Relaxed structures: Sc3In2N5

In Sc3In2N5, one N atom in 15 (site 1 of 3) was replaced by C or O. All runs used one cell of 30 atoms, in which the atoms and the lattice relaxed.

Sc3In2N5 (C2/m), relaxed in r2SCAN (VASP):
{"group": "C2/m", "cell": {"a": 10.656, "b": 3.249, "c": 7.928, "beta": 119.36}, "sites": [["In", "4i", 0.201, 0, 0.798], ["N", "2c", 0, 0, 0.5], ["N", "4i", 0.0948, 0.5, 0.8998], ["N", "4i", 0.1949, 0, 0.3053], ["Sc", "2a", 0, 0, 0], ["Sc", "4i", 0.0998, 0.5, 0.4]]}

C substituting for N (site 1 of 3) in Sc3In2N5 (C2/m), 1 in 15, relaxed in r2SCAN (VASP):
30
Lattice="-5.3284 -4.8863 -0.0096 -5.3284 4.8863 -0.0096 3.8626 0 -6.9399" pbc="T T T"
N -2.882 -3.245 -6.257
N -2.833 0 -6.269
N -2.882 3.245 -6.257
In -4.41 -1.618 -5.547
In 0.948 0 -5.538
In -4.41 1.618 -5.547
N -0.57 -1.607 -4.826
C -5.871 0 -4.848
N -0.57 1.607 -4.826
Sc -1.949 -3.244 -4.166
Sc -1.945 0 -4.179
Sc -1.949 3.244 -4.166
N -3.385 -1.636 -3.465
N 1.929 0 -3.469
N -3.385 1.636 -3.465
Sc -4.848 -3.258 -2.785
Sc -4.838 0 -2.773
Sc -4.848 3.258 -2.785
N -6.224 -1.634 -2.123
N -0.902 0 -2.129
N -6.224 1.634 -2.123
In -2.407 -1.632 -1.402
In -7.732 0 -1.419
In -2.407 1.632 -1.402
N -3.934 -3.25 -0.733
N -3.925 0 -0.695
N -3.934 3.25 -0.733
Sc -5.329 -1.622 -0.009
Sc -0.003 0 -0.012
Sc -5.329 1.622 -0.009

C substituting for N (site 1 of 3) in Sc3In2N5 (C2/m), 1 in 15, relaxed in PBEsol (VASP):
30
Lattice="-5.2901 -4.8613 -0.009 -5.2901 4.8613 -0.009 3.8356 0 -6.9005" pbc="T T T"
N -2.852 -3.229 -6.22
N -2.803 0 -6.231
N -2.852 3.229 -6.22
In -4.385 -1.607 -5.511
In 0.94 0 -5.504
In -4.385 1.607 -5.511
N -0.577 -1.598 -4.793
C -5.841 0 -4.814
N -0.577 1.598 -4.793
Sc -1.933 0 -4.156
Sc -1.936 -3.227 -4.142
Sc -1.936 3.227 -4.142
N -3.361 -1.627 -3.445
N 1.914 0 -3.448
N -3.361 1.627 -3.445
Sc -4.812 -3.242 -2.77
Sc -4.801 0 -2.757
Sc -4.812 3.242 -2.77
N -6.167 -1.625 -2.117
N -0.883 0 -2.123
N -6.167 1.625 -2.117
In -2.385 -1.624 -1.395
In -7.672 0 -1.411
In -2.385 1.624 -1.395
N -3.915 -3.233 -0.729
N -3.904 0 -0.692
N -3.915 3.233 -0.729
Sc -5.29 -1.614 -0.008
Sc -0.003 0 -0.013
Sc -5.29 1.614 -0.008

O substituting for N (site 1 of 3) in Sc3In2N5 (C2/m), 1 in 15, relaxed in r2SCAN (VASP):
30
Lattice="-5.3445 -4.8662 0.0168 -5.3445 4.8662 0.0168 3.9088 0 -6.9105" pbc="T T T"
Sc -1.432 -1.635 -6.888
Sc -1.432 1.635 -6.888
N -2.826 -3.26 -6.197
N -2.876 0 -6.181
N -2.826 3.26 -6.197
In -4.328 -1.666 -5.518
In 0.967 0 -5.506
In -4.328 1.666 -5.518
N -0.531 -1.644 -4.801
O -5.902 0 -4.759
N -0.531 1.644 -4.801
Sc -1.963 -3.223 -4.103
Sc -1.944 0 -4.124
Sc -1.963 3.223 -4.103
N -3.404 -1.616 -3.451
N -3.404 1.616 -3.451
N -8.727 0 -3.428
Sc -4.843 -3.238 -2.765
Sc -4.843 3.238 -2.765
Sc -4.823 0 -2.705
N -6.25 -1.618 -2.085
N -0.901 0 -2.088
N -6.25 1.618 -2.085
In -2.404 -1.624 -1.39
In -7.752 0 -1.369
In -2.404 1.624 -1.39
N -3.936 -3.254 -0.655
N -3.94 0 -0.686
N -3.936 3.254 -0.655
Sc -0.02 0 -0.055

O substituting for N (site 1 of 3) in Sc3In2N5 (C2/m), 1 in 15, relaxed in PBEsol (VASP):
30
Lattice="-5.3092 -4.8398 0.017 -5.3092 4.8398 0.017 3.8833 0 -6.8744" pbc="T T T"
Sc -1.424 -1.626 -6.851
Sc -1.424 1.626 -6.851
N -2.8 -3.242 -6.163
N -2.8 3.242 -6.163
N -2.848 0 -6.148
In -4.3 -1.658 -5.488
In 0.956 0 -5.476
In -4.3 1.658 -5.488
N -0.54 -1.635 -4.769
N -0.54 1.635 -4.769
O -5.876 0 -4.726
Sc -1.949 -3.206 -4.082
Sc -1.928 0 -4.102
Sc -1.949 3.206 -4.082
N -3.381 -1.607 -3.433
N -8.669 0 -3.409
N -3.381 1.607 -3.433
Sc -4.812 -3.22 -2.749
Sc -4.791 0 -2.69
Sc -4.812 3.22 -2.749
N -6.196 -1.61 -2.08
N -0.882 0 -2.083
N -6.196 1.61 -2.08
In -2.385 -1.615 -1.385
In -7.697 0 -1.363
In -2.385 1.615 -1.385
N -3.917 -3.236 -0.654
N -3.921 0 -0.683
N -3.917 3.236 -0.654
Sc -0.02 0 -0.056
